Relaxed structures: KLaTi2O6

Films of KLaTi2O6 with (100) faces were cut to different thicknesses. Each has the bulk's composition, and bare surfaces. The in-plane lattice was held at the bulk's, and all atoms relaxed.

KLaTi2O6 (I-42m), relaxed in PBE (VASP):
{"group": "I-42m", "cell": {"a": 5.532, "c": 7.937}, "sites": [["K", "2b", 0, 0, 0.5], ["La", "2a", 0, 0, 0], ["O", "4c", 0, 0.5, 0], ["O", "8i", 0.2141, 0.2141, 0.764], ["Ti", "4d", 0, 0.5, 0.25]]}

The (100) surface of KLaTi2O6 (I-42m), 5.5 Å film, relaxed in PBE (VASP):
20
Lattice="7.9373 0 0 0 5.5319 0 0 0 18.1402" pbc="T T F"
O 5.801 1.298 6.756
O 2.136 4.234 6.756
K 0 2.766 6.867
La 3.969 2.766 7.433
O 3.969 0 8.122
Ti 5.924 0.17 8.13
Ti 2.013 5.362 8.13
O 0 0 8.306
O 1.993 1.776 8.297
O 5.944 3.756 8.297
O 5.962 0.99 9.843
O 3.969 2.766 9.834
O 1.975 4.542 9.843
Ti 1.955 2.596 10.01
O 0 2.766 10.018
Ti 5.982 2.936 10.01
La 0 0 10.707
K 3.969 0 11.274
O 1.832 1.468 11.384
O 6.105 4.064 11.384

The (100) surface of KLaTi2O6 (I-42m), 8.3 Å film, relaxed in PBE (VASP):
30
Lattice="7.9373 0 0 0 5.5319 0 0 0 20.9052" pbc="T T F"
O 5.715 1.569 6.651
O 2.222 3.963 6.651
K 0 2.766 7.17
O 0 0 7.69
O 3.969 0 7.745
Ti 5.966 0.213 7.774
La 3.969 2.766 7.781
Ti 1.971 5.319 7.774
O 2.041 1.668 8.798
O 5.897 3.864 8.798
O 6.053 1.136 9.363
O 1.884 4.396 9.363
La 0 0 10.453
K 3.969 0 10.453
O 0 2.766 10.453
Ti 1.946 2.766 10.453
O 3.969 2.766 10.453
Ti 5.991 2.766 10.453
O 1.884 1.136 11.543
O 6.053 4.396 11.543
O 5.897 1.668 12.107
O 2.041 3.864 12.107
Ti 1.971 0.213 13.132
La 3.969 2.766 13.125
Ti 5.966 5.319 13.132
O 0 0 13.215
O 3.969 0 13.16
K 0 2.766 13.735
O 2.222 1.569 14.254
O 5.715 3.963 14.254

The (100) surface of KLaTi2O6 (I-42m), 11.1 Å film, relaxed in PBE (VASP):
40
Lattice="7.9373 0 0 0 5.5319 0 0 0 23.6702" pbc="T T F"
O 5.705 1.598 6.641
O 2.232 3.934 6.641
K 0 2.766 7.091
O 0 0 7.627
O 3.969 0 7.75
La 3.969 2.766 7.738
Ti 5.982 0.248 7.775
Ti 1.955 5.284 7.775
O 2.017 1.653 8.773
O 5.92 3.879 8.773
O 6.082 1.143 9.357
O 1.856 4.388 9.357
Ti 1.955 2.635 10.386
O 0 2.766 10.447
O 3.969 2.766 10.396
Ti 5.982 2.897 10.386
La 0 0 10.53
K 3.969 0 10.476
O 1.884 1.191 11.597
O 6.054 4.341 11.597
O 5.852 1.575 12.073
O 2.085 3.957 12.073
La 3.969 2.766 13.14
O 3.969 0 13.223
K 0 2.766 13.194
O 0 0 13.274
Ti 5.924 0.131 13.284
Ti 2.014 5.401 13.284
O 2.113 1.622 14.313
O 5.824 3.909 14.313
O 5.986 1.113 14.897
O 1.951 4.419 14.897
La 0 0 15.932
Ti 2.014 2.518 15.895
O 0 2.766 15.921
Ti 5.923 3.014 15.895
O 3.969 2.766 16.044
K 3.969 0 16.579
O 1.736 1.168 17.029
O 6.201 4.364 17.029
